Mg2HfTiN4 (P-1)

Mg2HfTiN4 was derived from Mg2HfTiN4 (P2/m) by rearranging the Ti and Hf atoms into a pattern of space group P-1.

HSE06: hybrid DFT (VASP), gave the structure
r2SCAN: meta-GGA DFT (VASP), relaxed for itself
PET-OMAD-S: machine-learned potential, relaxed for itself

Computing times, on virtual CPUs of a shared Intel Xeon server
Method | k-points | One run
HSE06 (VASP) | 2×2×2 | 11 min on 16 CPUs
r2SCAN (VASP) | 3×3×3 | 3.7 min on 4 CPUs
r2SCAN+rVV10 (VASP) | 3×3×3 | 5.9 min on 2 CPUs
r2SCAN-L (VASP) | 3×3×3 | 5.2 min on 2 CPUs
PET-OMAD-S | n/a | under 1 s on 1 CPU
One run is the wall time to compute the 24-atom cell from scratch, at fixed geometry with those k-points, plus any analysis of its bands, orbitals and charges, which differs between methods. Semilocal runs correct the energies, forces and stresses of HSE06 (VASP) for a coarse k-mesh, and a single run's time leaves them out.

The HSE06 k-mesh is coarse, which can put its gap about 0.1 eV off. A review of the runs doubts the band gap and harmonic-mean hole mass, as the cell's symmetry or starting geometry may have kept it from a lower structure.

The crystal is triclinic, P-1 (No. 2), with a = 6.169 Å, b = 6.175 Å, c = 6.900 Å, α = 77.1°, β = 77.1°, γ = 90.0°. Its sites are N 2i (0.572, 0.090, 0.665), 2i (0.092, 0.573, 0.680), 2i (0.762, 0.256, 0.005), 2i (0.425, 0.421, 0.347), 2i (0.242, 0.260, 0.989), 2i (0.095, 0.088, 0.669); Mg 2i (0.167, 0.172, 0.334), 1e (1/2, 1/2, 0), 2i (0.166, 0.664, 0.332), 1d (1/2, 0, 0); Ti 2i (0.334, 0.338, 0.668), 1c (0, 1/2, 0); Hf 1a (0, 0, 0), 2i (0.667, 0.169, 0.335).

Band gap (eV): HSE06 gives 1.68, r2SCAN gives 1.01
Formation energy (eV/atom): HSE06 gives −1.539, r2SCAN gives −1.671, PET-OMAD-S gives −1.538
Volume per atom (Å³): HSE06 gives 10.39, r2SCAN gives 10.47, PET-OMAD-S gives 10.41
Bulk modulus (GPa): PET-OMAD-S gives 196
Harmonic-mean hole mass (m_e): r2SCAN gives 0.45

In HSE06 the gap is nearly direct in this ordered cell; the valence edge is mainly N p; the conduction edge is mainly Ti d and Hf d.

At 0 K, PET-OMAD-S finds it unstable, with imaginary vibration at the zone centre (down to 35i cm⁻¹).